Relaxed structures: Ge3Se2Te

Films of Ge3Se2Te with (010) faces were cut to different thicknesses. Each has the bulk's composition, and bare surfaces. Indices refer to the conventional cell of the ordered crystal (P21/m). The in-plane lattice was held at the bulk's, and all atoms relaxed.

The (010) surface of Ge3Se2Te (P21/m), 4.0 Å film, relaxed in PBEsol:
12
Lattice="10.7446 -0.0202 0 -1.4375 6.6911 0 0 0 15.0238" pbc="T T F"
Se 6.377 6.051 6.424
Te 2.92 4.022 6.504
Ge 8.309 1.946 6.636
Se -0.804 5.078 6.654
Ge 1.231 0.964 6.756
Ge 4.404 1.673 6.85
Ge 4.903 4.998 8.174
Ge 8.076 5.707 8.268
Se 10.111 1.593 8.37
Ge 0.998 4.725 8.387
Te 6.387 2.649 8.52
Se 2.93 0.62 8.6

The (010) surface of Ge3Se2Te (P21/m), 6.1 Å film, relaxed in PBEsol:
18
Lattice="10.7446 -0.0202 0 -1.4375 6.6911 0 0 0 17.0476" pbc="T T F"
Te 3.03 3.845 6.498
Se 6.297 6.464 6.618
Ge 1.47 0.622 6.661
Ge 8.423 1.987 6.749
Se -0.835 5.093 6.666
Ge 4.65 1.823 6.802
Se 3.367 0.201 8.524
Se -0.272 1.605 8.524
Te 6.444 3.169 8.524
Ge 0.793 4.182 8.524
Ge 4.301 5.287 8.524
Ge 7.986 5.767 8.524
Ge 4.65 1.823 10.246
Ge 8.423 1.987 10.299
Ge 1.47 0.622 10.387
Se -0.835 5.093 10.382
Se 6.297 6.464 10.43
Te 3.03 3.845 10.549

The (010) surface of Ge3Se2Te (P21/m), 8.1 Å film, relaxed in PBEsol:
24
Lattice="10.7446 -0.0202 0 -1.4375 6.6911 0 0 0 19.0714" pbc="T T F"
Te 2.808 3.775 6.426
Se -1.043 5.057 6.611
Se 6.037 6.427 6.588
Ge 4.632 1.744 6.746
Ge 8.327 2.117 6.745
Ge 1.372 0.751 6.753
Ge 4.244 5.27 8.222
Ge 0.664 4.231 8.274
Ge 7.785 5.711 8.276
Se 3.3 0.321 8.427
Se 10.294 1.669 8.405
Te 6.353 3.063 8.52
Te 2.954 3.608 10.552
Se 6.007 6.35 10.644
Se -0.987 5.002 10.666
Ge 1.522 0.959 10.795
Ge 5.063 1.401 10.849
Ge 8.643 2.44 10.797
Ge 0.981 4.554 12.326
Ge 4.675 4.927 12.326
Ge 7.936 5.92 12.319
Se 3.27 0.244 12.483
Se 10.35 1.614 12.46
Te 6.499 2.896 12.646

The (010) surface of Ge3Se2Te (P21/m), 10.1 Å film, relaxed in PBEsol:
30
Lattice="10.7446 -0.0202 0 -1.4375 6.6911 0 0 0 21.0952" pbc="T T F"
Te 2.922 3.745 6.512
Se 6.206 6.476 6.638
Ge 8.417 2.045 6.741
Se -0.889 5.07 6.714
Ge 1.488 0.642 6.782
Ge 4.675 1.733 6.84
Ge 4.239 5.215 8.389
Se -0.337 1.66 8.495
Te 6.47 3.124 8.534
Ge 0.734 4.224 8.467
Ge 7.864 5.776 8.475
Se 3.402 0.253 8.571
Ge 1.445 0.794 10.548
Ge 5.001 1.683 10.548
Ge 8.567 2.111 10.548
Te 3.085 3.69 10.548
Se -0.896 5.161 10.548
Se 6.205 6.558 10.548
Se 3.402 0.253 12.524
Se -0.337 1.66 12.6
Te 6.47 3.124 12.562
Ge 0.734 4.224 12.628
Ge 7.864 5.776 12.62
Ge 4.239 5.215 12.706
Ge 1.488 0.642 14.314
Ge 4.675 1.733 14.255
Ge 8.417 2.045 14.354
Se -0.889 5.07 14.381
Se 6.206 6.476 14.457
Te 2.922 3.745 14.583
